HfTa3V4 (P4/mmm)

This crystal was built from HfTa3Mo4 (P4/mmm) by replacing Mo by V.

r2SCAN: meta-GGA DFT (VASP), gave the structure
PBEsol: plane-wave DFT (VASP), relaxed for itself
PET-OMat-S: machine-learned potential, relaxed for itself
SG4: plane-wave DFT (VASP), relaxed for itself

Computing times, on virtual CPUs of a shared AMD EPYC server
Method | k-points | One run
r2SCAN (VASP) | 8×8×6 | 4.8 min on 2 CPUs
PBEsol (VASP) | 8×8×6 | 1.9 min on 2 CPUs
SG4 (VASP) | 8×8×6 | 3.7 min on 1 CPU
TPSS (VASP) | 8×8×6 | 9.1 min on 1 CPU
PET-OMat-S | n/a | under 1 s on 1 CPU
One run is the wall time to compute the 8-atom cell from scratch, at fixed geometry with those k-points, plus any analysis of its bands, orbitals and charges, which differs between methods.

SG4 is a GGA for solids, built on the semiclassical atom's expansion to fourth order. The density of states is a broadened average over interpolated bands, and can be 20% or more from the value at the Fermi level itself.

The crystal is tetragonal (P4/mmm). Its primitive cell in JSON:
{"lattice_angstrom": [[4.5076, 0.0, 0.0], [0.0, 4.5076, 0.0], [0.0, 0.0, 6.3731]], "species": ["V", "V", "V", "V", "Hf", "Ta", "Ta", "Ta"], "fractional": [[0.0, 0.5, 0.262], [0.0, 0.5, 0.738], [0.5, 0.0, 0.262], [0.5, 0.0, 0.738], [0.0, 0.0, 0.0], [0.0, 0.0, 0.5], [0.5, 0.5, 0.0], [0.5, 0.5, 0.5]]}

Property | Method and value
Formation energy (eV/atom) | r2SCAN gives 0.079, PBEsol gives 0.075, PET-OMat-S gives 0.079
Volume per atom (Å³) | r2SCAN gives 16.19, PBEsol gives 15.75, PET-OMat-S gives 16.45, SG4 gives 15.85
Bulk modulus (GPa) | PET-OMat-S gives 154
Density of states at E_F (states/eV per atom) | r2SCAN gives 1.71, PBEsol gives 1.80, SG4 gives 1.80

It has no band gap in r2SCAN, and the states at the Fermi level are mainly V d.

At 0 K, PET-OMat-S finds no imaginary vibration in a supercell of 64 atoms. In r2SCAN it is unstable against its elements.